Relaxed structures: Cd2Ge2N3Cl3

In Cd2Ge2N3Cl3, every Cl atom was replaced by Br or I. Each began in the structure of Cd2Ge2N3Cl3, and the atoms and the lattice relaxed within its symmetry.

Cd2Ge2N3Cl3 (R3), relaxed in PBEsol (Quantum ESPRESSO):
{"group": "R3", "cell": {"a": 5.624, "c": 18.055}, "sites": [["Cd", "3a", 0, 0, 0.4036], ["Cd", "3a", 0, 0, 0.8406], ["Cl", "9b", 0.0036, 0.3617, 0.9278], ["Ge", "3a", 0, 0, 0.0622], ["Ge", "3a", 0, 0, 0.6854], ["N", "9b", 0.0178, 0.6188, 0.4083]]}

Cd2Ge2N3Br3 (R3), unstable to distortion according to a learned potential, relaxed in PBEsol (Quantum ESPRESSO):
{"group": "R3", "cell": {"a": 5.718, "c": 19.067}, "sites": [["Br", "9b", 0.0102, 0.3542, 0.9292], ["Cd", "3a", 0, 0, 0.4041], ["Cd", "3a", 0, 0, 0.8345], ["Ge", "3a", 0, 0, 0.06], ["Ge", "3a", 0, 0, 0.6889], ["N", "9b", 0.0164, 0.618, 0.4083]]}

Cd2Ge2N3I3 (R3), unstable to distortion according to a learned potential, relaxed in PBEsol (Quantum ESPRESSO):
{"group": "R3", "cell": {"a": 5.724, "c": 24.655}, "sites": [["Cd", "3a", 0, 0, 0.1811], ["Cd", "3a", 0, 0, 0.5818], ["Ge", "3a", 0, 0, 0.2952], ["Ge", "3a", 0, 0, 0.9164], ["I", "9b", 0.0008, 0.3466, 0.0926], ["N", "9b", 0.0589, 0.714, 0.9159]]}

Cd2Ge2N3Br3 (R3), held on the lattice of Cd2Ge2N3Cl3, relaxed in r2SCAN (VASP):
{"group": "R3", "cell": {"a": 5.657, "c": 18.125}, "sites": [["Br", "9b", 0.0097, 0.3659, 0.9252], ["Cd", "3a", 0, 0, 0.4118], ["Cd", "3a", 0, 0, 0.8364], ["Ge", "3a", 0, 0, 0.0637], ["Ge", "3a", 0, 0, 0.6868], ["N", "9b", 0.0153, 0.6158, 0.4086]]}

Cd2Ge2N3Br3 (R3), held on the lattice of Cd2Ge2N3Cl3, relaxed in PBEsol (Quantum ESPRESSO):
{"group": "R3", "cell": {"a": 5.623, "c": 18.055}, "sites": [["Br", "9b", 0.0126, 0.3659, 0.9257], ["Cd", "3a", 0, 0, 0.4122], ["Cd", "3a", 0, 0, 0.8359], ["Ge", "3a", 0, 0, 0.0611], ["Ge", "3a", 0, 0, 0.6866], ["N", "9b", 0.0162, 0.619, 0.4091]]}
